Relaxed structures: LaN3O6

The amount of C in LaN3O6 was varied, by putting it in place of one N atom in cells of 50 and 20 atoms. In each cell the atoms and the lattice relaxed.

LaN3O6 (R3m), relaxed in PBEsol:
{"group": "R3m", "cell": {"a": 10.316, "c": 4.279}, "sites": [["La", "3a", 0, 0, 0.2787], ["N", "9b", 0.0255, 0.5127, 0.3885], ["O", "9b", 0.0839, 0.1679, 0.7737], ["O", "9b", 0.1923, 0.3846, 0.9652]]}

C substituting for N in LaN3O6 (R3m), 6.67% C, spin-polarized, relaxed in PBEsol:
50
Lattice="0.1403 -5.9226 -7.0946 -5.3078 3.0645 -7.0793 5.1993 2.8398 -7.0946" pbc="T T T"
La -0.193 0.111 -20.177
O 1.566 -0.904 -18.344
O -1.194 -0.707 -17.984
O 0.016 1.387 -17.984
C 2.472 -1.427 -17.838
La -0.197 0.114 -15.758
N 2.303 -1.33 -14.035
N -2.504 -1.208 -13.927
N -0.206 2.772 -13.927
O 1.241 -0.717 -13.725
O -1.364 -0.718 -13.63
O -0.06 1.54 -13.63
O 2.966 -1.712 -13.045
O -3.167 -1.554 -12.932
O -0.238 3.519 -12.932
N 0.129 -3.232 -12.516
N 2.864 1.504 -12.516
N -2.798 1.616 -12.535
O 0.05 -2.514 -11.504
La -0.046 0.027 -11.512
O 2.202 1.213 -11.504
O -2.268 1.31 -11.446
N -4.998 -0.194 -11.049
N -2.331 4.426 -11.049
O -5.076 0.434 -9.955
O -2.914 4.179 -9.955
N -2.312 -1.522 -9.758
N 0.162 2.764 -9.758
N 2.377 -1.372 -9.663
O 1.29 -0.745 -9.471
O -1.357 -0.732 -9.414
O -0.045 1.541 -9.414
O -3.103 -1.791 -8.816
O -0.001 3.582 -8.816
O 2.942 -1.699 -8.598
N 0.127 -3.17 -8.356
N 2.809 1.475 -8.356
O 0.133 -4.435 -8.174
O 3.908 2.103 -8.174
N -2.859 1.651 -8.085
O -3.947 2.279 -7.859
O -0.055 -2.528 -7.301
La -0.03 0.017 -7.328
O 2.162 1.311 -7.301
O -2.251 1.3 -7.057
O 1.416 -0.818 -5.315
O -1.206 -0.798 -5.156
O 0.088 1.444 -5.156
O -1.974 1.14 -3.114
La 0.32 -0.185 -3.048

C substituting for N in LaN3O6 (R3m), 16.7% C, spin-polarized, relaxed in PBEsol:
20
Lattice="0.1039 -5.9788 -2.8718 5.2405 -3.0256 2.757 -5.2297 -2.8995 2.8718" pbc="T T T"
La 0.126 -5.991 -1.679
N -2.343 -7.327 0.224
N 0.048 -3.185 0.224
C 2.414 -7.312 0.26
O -1.257 -6.699 0.412
O 0.047 -4.44 0.412
O 1.351 -6.699 0.484
O 3.253 -7.797 1.012
O -2.914 -7.649 1.287
O 0.041 -2.53 1.287
N 0.068 -9.147 1.588
N 2.83 -4.364 1.588
N -2.822 -4.29 1.628
O 0.135 -10.4 1.802
O 3.949 -3.795 1.802
O -3.896 -3.669 1.9
O 0.083 -8.465 2.63
La 0.005 -5.922 2.564
O -2.187 -4.656 2.637
O 2.246 -4.718 2.63
